Computed properties of Ag3TaS2Te2 (Cmm2)

Ag3TaS2Te2 was built from Cu3TaS2Te2 (Cmm2; itself made from Cu3TaTe4 by substitution) by replacing Cu by Ag.

How was it computed?
Structure relaxed by PBE in the program GPAW. Also run on that structure: the hybrid PBE0 (VASP) and r2SCAN (VASP). Relaxed separately: the machine-learned potential PET-OMat-S.

Computing times, on virtual CPUs of a shared server
Method | k-points | One run
PBE (GPAW) | 4×4×4 | 2.7 min on 2 CPUs
r2SCAN (VASP) | 4×4×4 | not given
PBE0 (VASP) | 2×2×2 | not given
PET-OMat-S | n/a | under 1 s on 1 CPU
One run is the wall time to compute the 8-atom cell from scratch, at fixed geometry with those k-points, plus any analysis of its bands, orbitals and charges, which differs between methods.

Spin-orbit coupling is left out of the properties listed below, though the crystal holds Te. The formation energy's elemental references include the S8 molecule.

Where are the atoms?
{"space_group": "Cmm2 (No. 35)", "abc_angstrom": [8.536, 9.255, 6.278], "angles": [90, 90, 90], "sites": [["S", "4e", 0, 0.2039, 0.7766], ["Ag", "4c", 0.25, 0.25, 0.993], ["Ag", "2a", 0, 0, 0.4924], ["Te", "4d", 0.2626, 0, 0.2381], ["Ta", "2a", 0, 0, 0.9922]]}

What is known of its stability?
At 0 K, PET-OMat-S finds no imaginary vibration in a supercell of 64 atoms.

What does the calculation predict?
Property | Method and value
Band gap (eV) | PBE gives 1.36, PBE0 gives 2.83, r2SCAN gives 1.55
Formation energy (eV/atom) | PBE gives −0.389, PET-OMat-S gives −0.400
Volume per atom (Å³) | PBE gives 31.00, PET-OMat-S gives 30.88
Bulk modulus (GPa) | PET-OMat-S gives 21
Harmonic-mean electron mass (m_e) | PBE gives 1.020
Harmonic-mean hole mass (m_e) | PBE gives 0.54

In PBE the gap is indirect. LDA in the program VASP disagrees on the volume per atom, giving 27.32 Å³.